Relaxed structures: Si2GeSn

In Si2GeSn, one Si atom in 16 (next to 3 Ge and 1 Sn) was replaced by B, Co or Sb. All runs used one cell of 32 atoms, in which the atoms and the lattice relaxed.

Si2GeSn (R-3m), relaxed in r2SCAN+rVV10:
{"group": "R-3m", "cell": {"a": 4.078, "c": 40.098}, "sites": [["Ge", "6c", 0, 0, 0.0307], ["Si", "6c", 0, 0, 0.2841], ["Si", "6c", 0, 0, 0.4709], ["Sn", "6c", 0, 0, 0.2194]]}

B substituting for Si (next to 3 Ge and 1 Sn) in Si2GeSn (R-3m), 1 in 16, relaxed in r2SCAN:
{"group": "R3m", "cell": {"a": 8.085, "c": 40.078}, "sites": [["B", "3a", 0, 0, 0.2847], ["Ge", "3a", 0, 0, 0.03], ["Ge", "3a", 0, 0, 0.9683], ["Ge", "9b", 0.0025, 0.5012, 0.0291], ["Ge", "9b", 0.0285, 0.5142, 0.9673], ["Si", "3a", 0, 0, 0.4713], ["Si", "3a", 0, 0, 0.5291], ["Si", "3a", 0, 0, 0.7143], ["Si", "9b", 0.0028, 0.5014, 0.2849], ["Si", "9b", 0.167, 0.3339, 0.0486], ["Si", "9b", 0.1674, 0.3348, 0.8053], ["Si", "9b", 0.1708, 0.3416, 0.8632], ["Sn", "3a", 0, 0, 0.2266], ["Sn", "3a", 0, 0, 0.78], ["Sn", "9b", 0.0005, 0.5003, 0.7799], ["Sn", "9b", 0.1677, 0.3354, 0.5537]]}

B substituting for Si (next to 3 Ge and 1 Sn) in Si2GeSn (R-3m), 1 in 16, relaxed in PBEsol:
{"group": "R3m", "cell": {"a": 8.059, "c": 39.995}, "sites": [["B", "3a", 0, 0, 0.2848], ["Ge", "3a", 0, 0, 0.0299], ["Ge", "3a", 0, 0, 0.9681], ["Ge", "9b", 0.0024, 0.5012, 0.029], ["Ge", "9b", 0.0299, 0.515, 0.9671], ["Si", "3a", 0, 0, 0.4714], ["Si", "3a", 0, 0, 0.5292], ["Si", "3a", 0, 0, 0.7142], ["Si", "9b", 0.0036, 0.5018, 0.285], ["Si", "9b", 0.167, 0.3339, 0.0486], ["Si", "9b", 0.1675, 0.335, 0.8053], ["Si", "9b", 0.1712, 0.3425, 0.8633], ["Sn", "3a", 0, 0, 0.2269], ["Sn", "3a", 0, 0, 0.7799], ["Sn", "9b", 0.0005, 0.5003, 0.7797], ["Sn", "9b", 0.1678, 0.3357, 0.5538]]}

B substituting for Si (next to 3 Ge and 1 Sn) in Si2GeSn (R-3m), 1 in 16, relaxed in r2SCAN+rVV10:
{"group": "R3m", "cell": {"a": 8.059, "c": 39.983}, "sites": [["B", "3a", 0, 0, 0.2848], ["Ge", "3a", 0, 0, 0.0299], ["Ge", "3a", 0, 0, 0.9683], ["Ge", "9b", 0.0024, 0.5012, 0.0291], ["Ge", "9b", 0.0286, 0.5143, 0.9673], ["Si", "3a", 0, 0, 0.4713], ["Si", "3a", 0, 0, 0.5291], ["Si", "3a", 0, 0, 0.7142], ["Si", "9b", 0.0031, 0.5015, 0.285], ["Si", "9b", 0.167, 0.3339, 0.0485], ["Si", "9b", 0.1674, 0.3348, 0.8053], ["Si", "9b", 0.1709, 0.3418, 0.8632], ["Sn", "3a", 0, 0, 0.2267], ["Sn", "3a", 0, 0, 0.7799], ["Sn", "9b", 0.0005, 0.5003, 0.7798], ["Sn", "9b", 0.1677, 0.3354, 0.5538]]}

Co substituting for Si (next to 3 Ge and 1 Sn) in Si2GeSn (R-3m), 1 in 16, relaxed in r2SCAN:
{"group": "R3m", "cell": {"a": 8.149, "c": 39.994}, "sites": [["Co", "3a", 0, 0, 0.7124], ["Ge", "3a", 0, 0, 0.0315], ["Ge", "3a", 0, 0, 0.9699], ["Ge", "9b", 0.1678, 0.3356, 0.3039], ["Ge", "9b", 0.1734, 0.3467, 0.3664], ["Si", "3a", 0, 0, 0.2852], ["Si", "3a", 0, 0, 0.4708], ["Si", "3a", 0, 0, 0.5288], ["Si", "9b", 0.0002, 0.5001, 0.2848], ["Si", "9b", 0.0022, 0.5011, 0.5284], ["Si", "9b", 0.0061, 0.5031, 0.4702], ["Si", "9b", 0.1673, 0.3347, 0.0489], ["Sn", "3a", 0, 0, 0.2194], ["Sn", "3a", 0, 0, 0.7742], ["Sn", "9b", 0.0002, 0.5001, 0.22], ["Sn", "9b", 0.0016, 0.5008, 0.7802]]}

Co substituting for Si (next to 3 Ge and 1 Sn) in Si2GeSn (R-3m), 1 in 16, relaxed in PBEsol:
{"group": "R3m", "cell": {"a": 8.122, "c": 39.899}, "sites": [["Co", "3a", 0, 0, 0.712], ["Ge", "3a", 0, 0, 0.0316], ["Ge", "3a", 0, 0, 0.9699], ["Ge", "9b", 0.1679, 0.3358, 0.3041], ["Ge", "9b", 0.1747, 0.3495, 0.3667], ["Si", "3a", 0, 0, 0.2854], ["Si", "3a", 0, 0, 0.4707], ["Si", "3a", 0, 0, 0.5287], ["Si", "9b", 0.0004, 0.5002, 0.285], ["Si", "9b", 0.0024, 0.5012, 0.5283], ["Si", "9b", 0.0075, 0.5038, 0.4701], ["Si", "9b", 0.1677, 0.3354, 0.0486], ["Sn", "3a", 0, 0, 0.2196], ["Sn", "3a", 0, 0, 0.7732], ["Sn", "9b", 0.0004, 0.5002, 0.2202], ["Sn", "9b", 0.0022, 0.5011, 0.78]]}

Co substituting for Si (next to 3 Ge and 1 Sn) in Si2GeSn (R-3m), 1 in 16, relaxed in r2SCAN+rVV10:
{"group": "R3m", "cell": {"a": 8.124, "c": 39.882}, "sites": [["Co", "3a", 0, 0, 0.7121], ["Ge", "3a", 0, 0, 0.0315], ["Ge", "3a", 0, 0, 0.9699], ["Ge", "9b", 0.1678, 0.3357, 0.3039], ["Ge", "9b", 0.1733, 0.3466, 0.3664], ["Si", "3a", 0, 0, 0.2853], ["Si", "3a", 0, 0, 0.4708], ["Si", "3a", 0, 0, 0.5289], ["Si", "9b", 0.0003, 0.5001, 0.2849], ["Si", "9b", 0.0023, 0.5012, 0.5284], ["Si", "9b", 0.0067, 0.5033, 0.4701], ["Si", "9b", 0.1674, 0.3348, 0.0488], ["Sn", "3a", 0, 0, 0.2195], ["Sn", "3a", 0, 0, 0.7738], ["Sn", "9b", 0.0002, 0.5001, 0.2201], ["Sn", "9b", 0.0017, 0.5009, 0.7801]]}

Sb substituting for Si (next to 3 Ge and 1 Sn) in Si2GeSn (R-3m), 1 in 16, relaxed in r2SCAN:
{"group": "R3m", "cell": {"a": 8.26, "c": 40.237}, "sites": [["Ge", "3a", 0, 0, 0.0307], ["Ge", "3a", 0, 0, 0.9691], ["Ge", "9b", 0.0028, 0.5014, 0.968], ["Ge", "9b", 0.0278, 0.5139, 0.0291], ["Sb", "3a", 0, 0, 0.7151], ["Si", "3a", 0, 0, 0.2833], ["Si", "3a", 0, 0, 0.4714], ["Si", "3a", 0, 0, 0.5296], ["Si", "9b", 0.001, 0.5005, 0.716], ["Si", "9b", 0.1669, 0.3339, 0.8629], ["Si", "9b", 0.1671, 0.3341, 0.6177], ["Si", "9b", 0.1691, 0.3382, 0.8048], ["Sn", "3a", 0, 0, 0.2191], ["Sn", "3a", 0, 0, 0.7852], ["Sn", "9b", 0.1667, 0.3334, 0.5528], ["Sn", "9b", 0.1677, 0.3353, 0.1142]]}

Sb substituting for Si (next to 3 Ge and 1 Sn) in Si2GeSn (R-3m), 1 in 16, relaxed in PBEsol:
{"group": "R3m", "cell": {"a": 8.236, "c": 40.152}, "sites": [["Ge", "3a", 0, 0, 0.0307], ["Ge", "3a", 0, 0, 0.969], ["Ge", "9b", 0.0025, 0.5012, 0.9678], ["Ge", "9b", 0.0279, 0.5139, 0.0291], ["Sb", "3a", 0, 0, 0.7152], ["Si", "3a", 0, 0, 0.2834], ["Si", "3a", 0, 0, 0.4714], ["Si", "3a", 0, 0, 0.5297], ["Si", "9b", 0.0018, 0.5009, 0.7161], ["Si", "9b", 0.1669, 0.3339, 0.8629], ["Si", "9b", 0.1671, 0.3342, 0.6177], ["Si", "9b", 0.1693, 0.3386, 0.8048], ["Sn", "3a", 0, 0, 0.2192], ["Sn", "3a", 0, 0, 0.7853], ["Sn", "9b", 0.1667, 0.3334, 0.5528], ["Sn", "9b", 0.1677, 0.3354, 0.1142]]}

Sb substituting for Si (next to 3 Ge and 1 Sn) in Si2GeSn (R-3m), 1 in 16, relaxed in r2SCAN+rVV10:
{"group": "R3m", "cell": {"a": 8.233, "c": 40.105}, "sites": [["Ge", "3a", 0, 0, 0.0309], ["Ge", "3a", 0, 0, 0.9694], ["Ge", "9b", 0.168, 0.336, 0.3654], ["Ge", "9b", 0.1805, 0.361, 0.3042], ["Sb", "3a", 0, 0, 0.285], ["Si", "3a", 0, 0, 0.4703], ["Si", "3a", 0, 0, 0.5286], ["Si", "3a", 0, 0, 0.7166], ["Si", "9b", 0.0005, 0.5002, 0.4704], ["Si", "9b", 0.0007, 0.5004, 0.7155], ["Si", "9b", 0.005, 0.5025, 0.5286], ["Si", "9b", 0.1674, 0.3347, 0.6174], ["Sn", "3a", 0, 0, 0.2149], ["Sn", "3a", 0, 0, 0.7808], ["Sn", "9b", 0, 0.5, 0.7805], ["Sn", "9b", 0.002, 0.501, 0.2192]]}
